Relaxed structures: Pb3SnSeTe3

In Pb3SnSeTe3, every Pb atom was replaced by Mg, Zn, Cd or Eu. Each began in the structure of Pb3SnSeTe3, and the atoms and the lattice relaxed within its symmetry.

Pb3SnSeTe3 (R3m), relaxed in LDA (CP2K):
{"group": "R3m", "cell": {"a": 4.411, "c": 43.22}, "sites": [["Pb", "3a", 0, 0, 0.1273], ["Pb", "3a", 0, 0, 0.3738], ["Pb", "3a", 0, 0, 0.6203], ["Se", "3a", 0, 0, 0.2484], ["Sn", "3a", 0, 0, 0.8795], ["Te", "3a", 0, 0, 0.5039], ["Te", "3a", 0, 0, 0.7501], ["Te", "3a", 0, 0, 0.9967]]}

Zn3SnSeTe3 (R3m), unstable to distortion according to a learned potential, relaxed in r2SCAN (our DFT code):
{"group": "R3m", "cell": {"a": 4.093, "c": 40.108}, "sites": [["Se", "3a", 0, 0, 0.2577], ["Sn", "3a", 0, 0, 0.8785], ["Te", "3a", 0, 0, 0.4972], ["Te", "3a", 0, 0, 0.7496], ["Te", "3a", 0, 0, 0], ["Zn", "3a", 0, 0, 0.1196], ["Zn", "3a", 0, 0, 0.3722], ["Zn", "3a", 0, 0, 0.6253]]}

Cd3SnSeTe3 (R3m), unstable to distortion according to a learned potential, relaxed in PBEsol (our DFT code):
{"group": "R3m", "cell": {"a": 4.238, "c": 41.143}, "sites": [["Cd", "3a", 0, 0, 0.3765], ["Cd", "3a", 0, 0, 0.6266], ["Cd", "3a", 0, 0, 0.8765], ["Se", "3a", 0, 0, 0.7468], ["Sn", "3a", 0, 0, 0.1211], ["Te", "3a", 0, 0, 0.002], ["Te", "3a", 0, 0, 0.2503], ["Te", "3a", 0, 0, 0.5001]]}

Cd3SnSeTe3 (R3m), unstable to distortion according to a learned potential, relaxed in r2SCAN (our DFT code):
{"group": "R3m", "cell": {"a": 4.293, "c": 41.724}, "sites": [["Cd", "3a", 0, 0, 0.1235], ["Cd", "3a", 0, 0, 0.3733], ["Cd", "3a", 0, 0, 0.6233], ["Se", "3a", 0, 0, 0.2531], ["Sn", "3a", 0, 0, 0.8788], ["Te", "3a", 0, 0, 0.5001], ["Te", "3a", 0, 0, 0.7497], ["Te", "3a", 0, 0, 0.9982]]}

Cd3SnSeTe3 (R3m), unstable to distortion according to a learned potential, relaxed in LDA (CP2K):
{"group": "R3m", "cell": {"a": 4.216, "c": 40.928}, "sites": [["Cd", "3a", 0, 0, 0.1236], ["Cd", "3a", 0, 0, 0.3733], ["Cd", "3a", 0, 0, 0.6233], ["Se", "3a", 0, 0, 0.2529], ["Sn", "3a", 0, 0, 0.8789], ["Te", "3a", 0, 0, 0.5002], ["Te", "3a", 0, 0, 0.7498], ["Te", "3a", 0, 0, 0.9979]]}

Eu3SnSeTe3 (R3m), spin-polarized, relaxed in r2SCAN (our DFT code):
{"group": "R3m", "cell": {"a": 4.553, "c": 44.579}, "sites": [["Eu", "3a", 0, 0, 0.1264], ["Eu", "3a", 0, 0, 0.3733], ["Eu", "3a", 0, 0, 0.6198], ["Se", "3a", 0, 0, 0.2502], ["Sn", "3a", 0, 0, 0.8787], ["Te", "3a", 0, 0, 0.504], ["Te", "3a", 0, 0, 0.7503], ["Te", "3a", 0, 0, 0.9972]]}

Cd3SnSeTe3 (R3m), held on the lattice of Pb3SnSeTe3, relaxed in PBEsol (our DFT code):
{"group": "R3m", "cell": {"a": 4.466, "c": 43.776}, "sites": [["Cd", "3a", 0, 0, 0.1167], ["Cd", "3a", 0, 0, 0.3655], ["Cd", "3a", 0, 0, 0.6151], ["Se", "3a", 0, 0, 0.2605], ["Sn", "3a", 0, 0, 0.8765], ["Te", "3a", 0, 0, 0.0044], ["Te", "3a", 0, 0, 0.5054], ["Te", "3a", 0, 0, 0.7559]]}

Cd3SnSeTe3 (R3m), held on the lattice of Pb3SnSeTe3, relaxed in r2SCAN (our DFT code):
{"group": "R3m", "cell": {"a": 4.527, "c": 44.43}, "sites": [["Cd", "3a", 0, 0, 0.3876], ["Cd", "3a", 0, 0, 0.6366], ["Cd", "3a", 0, 0, 0.8853], ["Se", "3a", 0, 0, 0.7372], ["Sn", "3a", 0, 0, 0.1244], ["Te", "3a", 0, 0, 0.2424], ["Te", "3a", 0, 0, 0.4932], ["Te", "3a", 0, 0, 0.9934]]}
